Relaxed structures: Mg2TlInI8

In Mg2TlInI8, every In atom was replaced by Al or Ga. Each began in the structure of Mg2TlInI8, and the atoms and the lattice relaxed within its symmetry.

Mg2TlGaI8 (Cmmm), held on the lattice of Mg2TlInI8, relaxed in PBEsol (VASP):
{"group": "Cmmm", "cell": {"a": 9.949, "b": 10.202, "c": 9.033}, "sites": [["Ga", "2d", 0, 0, 0.5], ["I", "4i", 0, 0.3224, 0], ["I", "4j", 0, 0.3025, 0.5], ["I", "8o", 0.1962, 0, 0.2837], ["Mg", "4l", 0, 0.5, 0.2576], ["Tl", "2a", 0, 0, 0]]}
